Relaxed structures: MoTe2

Sheets with different numbers of (0001) layers were taken from layered MoTe2, stacked as in the bulk. Each sheet stands free in vacuum, and its atoms and in-plane lattice relaxed.

MoTe2 (P63mc), relaxed in LDA (GPAW):
{"group": "P6_3mc", "cell": {"a": 3.468, "c": 27.916}, "sites": [["Mo", "2b", "1/3", "2/3", 0.0001], ["Mo", "2b", "1/3", "2/3", 0.2539], ["Te", "2a", 0, 0, 0.0641], ["Te", "2a", 0, 0, 0.436], ["Te", "2b", "1/3", "2/3", 0.6899], ["Te", "2b", "1/3", "2/3", 0.8179]]}

A sheet of MoTe2 (P63mc), 1 layer, relaxed in r2SCAN+rVV10 (our DFT code):
3
Lattice="3.5393 0 0 -1.7697 3.0651 0 0 0 16.6426" pbc="T T F"
Te 0 0 6.528
Mo 0 2.043 8.322
Te 0 0 10.116

A sheet of MoTe2 (P63mc), 1 layer, relaxed in rVV10 (our DFT code):
3
Lattice="3.5915 0 0 -1.7957 3.1103 0 0 0 16.6426" pbc="T T F"
Te 0 0 6.496
Mo 0 2.074 8.322
Te 0 0 10.148

A sheet of MoTe2 (P63mc), 1 layer, relaxed in LDA (GPAW):
3
Lattice="3.455 0 0 -1.7275 2.9921 0 0 0 16.6426" pbc="T T F"
Te 0 0 6.531
Mo 0 1.995 8.322
Te 0 0 10.113

A sheet of MoTe2 (P63mc), 2 layers, relaxed in r2SCAN+rVV10 (our DFT code):
6
Lattice="3.5428 0 0 -1.7714 3.0682 0 0 0 23.8437" pbc="T T F"
Te 0 0 6.495
Mo 0 2.045 8.288
Te 0 0 10.081
Te 1.771 1.023 13.763
Mo 0 2.045 15.557
Te 1.771 1.023 17.35

A sheet of MoTe2 (P63mc), 2 layers, relaxed in rVV10 (our DFT code):
6
Lattice="3.5982 0 0 -1.7991 3.1161 0 0 0 23.8437" pbc="T T F"
Te 0 0 6.488
Mo 0 2.077 8.312
Te 0 0 10.136
Te 1.799 1.039 13.709
Mo 0 2.077 15.532
Te 1.799 1.039 17.357

A sheet of MoTe2 (P63mc), 2 layers, relaxed in LDA (GPAW):
6
Lattice="3.4604 0 0 -1.7302 2.9968 0 0 0 23.8437" pbc="T T F"
Te 0 0 6.573
Mo 0 1.998 8.362
Te 0 0 10.153
Te 1.73 0.999 13.691
Mo 0 1.998 15.482
Te 1.73 0.999 17.272

A sheet of MoTe2 (P63mc), 3 layers, relaxed in r2SCAN+rVV10 (our DFT code):
9
Lattice="3.5442 0 0 -1.7721 3.0694 0 0 0 30.9485" pbc="T T F"
Te 0 0 6.488
Mo 0 2.046 8.28
Te 0 0 10.073
Te 1.772 1.023 13.743
Mo 0 2.046 15.536
Te 1.772 1.023 17.328
Te 0 0 20.863
Mo 1.772 1.023 22.657
Te 0 0 24.448

A sheet of MoTe2 (P63mc), 3 layers, relaxed in rVV10 (our DFT code):
9
Lattice="3.6003 0 0 -1.8001 3.1179 0 0 0 30.9485" pbc="T T F"
Te 0 0 6.483
Mo 0 2.079 8.307
Te 0 0 10.129
Te 1.8 1.039 13.7
Mo 0 2.079 15.523
Te 1.8 1.039 17.346
Te 0 0 20.819
Mo 1.8 1.039 22.644
Te 0 0 24.465

A sheet of MoTe2 (P63mc), 3 layers, relaxed in LDA (GPAW):
9
Lattice="3.4629 0 0 -1.7315 2.999 0 0 0 30.9485" pbc="T T F"
Te 0 0 6.654
Mo 0 1.999 8.443
Te 0 0 10.232
Te 1.731 1 13.776
Mo 0 1.999 15.567
Te 1.731 1 17.356
Te 0 0 20.672
Mo 1.731 1 22.465
Te 0 0 24.251
